InGaSb2N4 (P3m1)

InGaSb2N4 was derived from InGaAl2N4 (P3m1; itself made from GaN by substitution) by replacing Al by Sb.

Method
We optimised the atoms and lattice with plane-wave PBEsol in ABINIT, keeping the symmetry. For comparison we relaxed it with the machine-learned potential PET-OMAD-S.

Computing times, on virtual CPUs of a shared server
Method | k-points | One run
PBEsol (ABINIT) | 13×13×4 | 5.2 min on 16 CPUs
r2SCAN+rVV10 (VASP) | 13×13×4 | not given
PET-OMAD-S | n/a | under 1 s on 1 CPU
One run is the wall time to compute the 8-atom cell from scratch, at fixed geometry with those k-points, plus any analysis of its bands, orbitals and charges, which differs between methods.

An atom moved by 0.9 Å as the cell relaxed, so its bonds may not be those that it was built with. A machine-learned potential finds that this structure, once disturbed, distorts and gains at least 143 meV per atom. The density of states is a broadened average over interpolated bands, and can be 20% or more from the value at the Fermi level itself.

Structure
{"space_group": "P3m1 (No. 156)", "abc_angstrom": [3.489, 3.489, 12.644], "angles": [90, 90, 120], "sites": [["N", "1b", 0.3333, 0.6667, 0.5137], ["N", "1a", 0, 0, 0.1377], ["N", "1b", 0.3333, 0.6667, 0.9064], ["N", "1a", 0, 0, 0.7108], ["Sb", "1b", 0.3333, 0.6667, 0.2198], ["Sb", "1a", 0, 0, 0.541], ["Ga", "1b", 0.3333, 0.6667, 0.7546], ["In", "1a", 0, 0, 0.9659]]}

Properties
Formation energy (eV/atom): PBEsol gives 0.280, PET-OMAD-S gives 0.302
Volume per atom (Å³): PBEsol gives 16.66, PET-OMAD-S gives 16.70
Density of states at E_F (states/eV per atom): PBEsol gives 0.24

It has no band gap in PBEsol, and the states at the Fermi level are mainly Sb p and N p.

Stability
At 0 K, PET-OMAD-S finds it unstable against strain. In PBEsol it is unstable against its elements.